Relaxed structures: MgMnRu4Ga2

The Mg and Ga atoms of MgMnRu4Ga2 were arranged in different patterns on the sites that they share. All patterns used one cell of 16 atoms with 6 of these sites, and the atoms and the lattice relaxed.

MgMnRu4Ga2 (P4/mmm), P4/mmm order with 100% unlike pairs, spin-polarized, relaxed in PBEsol (VASP):
{"group": "P4/mmm", "cell": {"a": 4.214, "c": 6.043}, "sites": [["Ga", "1b", 0, 0, 0.5], ["Ga", "1c", 0.5, 0.5, 0], ["Mg", "1a", 0, 0, 0], ["Mn", "1d", 0.5, 0.5, 0.5], ["Ru", "4i", 0, 0.5, 0.261]]}

MgMnRu4Ga2 (P4/mmm), P4/mmm order with 67% unlike pairs, spin-polarized, relaxed in PBEsol (VASP):
{"group": "P4/mmm", "cell": {"a": 4.203, "c": 6.074}, "sites": [["Ga", "1a", 0, 0, 0], ["Ga", "1b", 0, 0, 0.5], ["Mg", "1c", 0.5, 0.5, 0], ["Mn", "1d", 0.5, 0.5, 0.5], ["Ru", "4i", 0, 0.5, 0.2606]]}

MgMnRu4Ga2 (P4/mmm), P4/mmm order with 33% unlike pairs, spin-polarized, relaxed in PBEsol (VASP):
{"group": "P4/mmm", "cell": {"a": 4.243, "c": 5.953}, "sites": [["Ga", "1a", 0, 0, 0], ["Ga", "1c", 0.5, 0.5, 0], ["Mg", "1b", 0, 0, 0.5], ["Mn", "1d", 0.5, 0.5, 0.5], ["Ru", "4i", 0, 0.5, 0.246]]}
